Relaxed structures: SrCO3

Films of SrCO3 were cut with (001) or (010) faces. Each has the bulk's composition, and bare surfaces. The in-plane lattice was held at the bulk's, and all atoms relaxed.

The (001) surface of SrCO3 (Pnma), 12.7 Å film, relaxed in PBE (VASP):
30
Lattice="6.1391 0 0 0 5.1661 0 0 0 24.2994" pbc="T T F"
O 3.813 3.875 6.488
Sr 4.718 1.292 6.759
O 0.454 2.738 7.39
O 0.454 5.011 7.39
C 3.605 3.875 7.757
C 0.489 3.875 8.013
O 3.544 2.751 8.431
O 3.544 4.998 8.431
Sr 1.558 1.292 9.333
O 0.595 3.875 9.32
Sr 4.555 3.875 10.73
O 5.527 1.292 10.757
O 2.555 0.166 11.593
O 2.555 2.417 11.593
C 5.615 1.292 12.054
C 2.545 1.292 12.245
O 5.625 0.166 12.706
O 5.625 2.417 12.706
O 2.457 1.292 13.543
Sr 1.486 3.875 13.57
Sr 4.628 1.292 14.966
O 3.665 3.875 14.979
O 0.474 2.751 15.868
O 0.474 4.998 15.868
C 3.559 3.875 16.287
C 0.536 3.875 16.542
O 3.523 2.738 16.909
O 3.523 5.011 16.909
Sr 1.648 1.292 17.54
O 0.743 3.875 17.811

The (010) surface of SrCO3 (Pnma), 10.3 Å film, relaxed in PBE (VASP):
40
Lattice="8.5017 0 0 0 6.1391 0 0 0 22.9815" pbc="T T F"
O 5.808 2.371 6.603
O 6.945 5.44 6.603
C 6.493 2.508 7.654
O 7.793 2.524 7.718
O 4.96 5.593 7.718
C 6.26 5.578 7.654
Sr 3.822 1.584 7.834
Sr 0.429 4.653 7.834
O 5.851 2.588 8.848
O 6.902 5.657 8.848
O 1.622 0.496 8.943
O 2.629 3.566 8.943
C 2.2 0.505 10.116
C 2.051 3.575 10.116
O 3.497 0.584 10.2
Sr 7.741 1.513 10.207
O 0.754 3.654 10.2
Sr 5.012 4.583 10.207
O 1.487 0.501 11.198
O 2.763 3.57 11.198
O 5.738 2.569 11.784
O 7.014 5.638 11.784
Sr 3.49 1.556 12.775
O 7.748 2.486 12.782
Sr 0.761 4.626 12.775
O 5.005 5.555 12.782
C 6.451 2.564 12.865
C 6.302 5.634 12.865
O 5.872 2.573 14.038
O 6.88 5.643 14.038
O 1.6 0.482 14.134
O 2.651 3.552 14.134
Sr 8.073 1.486 15.147
Sr 4.679 4.555 15.147
O 3.542 0.546 15.264
C 2.242 0.561 15.328
O 0.709 3.616 15.264
C 2.009 3.631 15.328
O 1.557 0.699 16.378
O 2.694 3.768 16.378
